Al6Sb4AsP (C222)

This crystal was modelled from Al3Sb2Bi (I-4m2; itself made from AlSb by substitution) by replacing Bi by P, then replacing 50% of the P by As in an ordered pattern.

The geometry is from PBE (VASP, 370 eV cutoff) under symmetry constraints. Single-point runs followed with the hybrid HSE06 (VASP) and rSCAN (VASP). Values from the machine-learned potential MACE-MPA-0+D3(BJ) follow a separate relaxation.

Computing times, on virtual CPUs of a shared server
Method | k-points | One run
PBE (VASP) | 4×4×4 | 2.1 min on 1 CPU
rSCAN (VASP) | 4×4×4 | 2.2 min on 2 CPUs
HSE06 (VASP) | 2×2×2 | 88 s on 2 CPUs
MACE-MPA-0+D3(BJ) | n/a | under 1 s on 1 CPU
One run is the wall time to compute the 12-atom cell from scratch, at fixed geometry with those k-points, plus any analysis of its bands, orbitals and charges, which differs between methods.

The formation energy's elemental references include orthorhombic P.

data_Al6Sb4AsP
_symmetry_space_group_name_H-M 'C222'
_symmetry_Int_Tables_number 21
_cell_length_a 6.026
_cell_length_b 18.067
_cell_length_c 6.026
_cell_angle_alpha 90
_cell_angle_beta 90
_cell_angle_gamma 90
loop_
_atom_site_label
_atom_site_fract_x
_atom_site_fract_y
_atom_site_fract_z
Al1 0.2444 0.5729 0.2433
Al2 0.25 0.25 0.2534
Sb1 0 0.3392 0.5
Sb2 0 0.1621 0
As1 0 0 0.5
P1 0 0.5 0

Property | Method and value
Band gap (eV) | PBE gives 0.85, HSE06 gives 1.54, rSCAN gives 1.19
Formation energy (eV/atom) | PBE gives −0.253, MACE-MPA-0+D3(BJ) gives −0.184
Volume per atom (Å³) | PBE gives 27.34, MACE-MPA-0+D3(BJ) gives 26.06
Bulk modulus (GPa) | MACE-MPA-0+D3(BJ) gives 69
Harmonic-mean electron mass (m_e) | PBE gives 0.128
Harmonic-mean hole mass (m_e) | PBE gives 0.19

In PBE the gap is direct in this ordered cell; the valence edge is mainly Sb p.

At 0 K, PBE finds no imaginary vibration at the zone centre.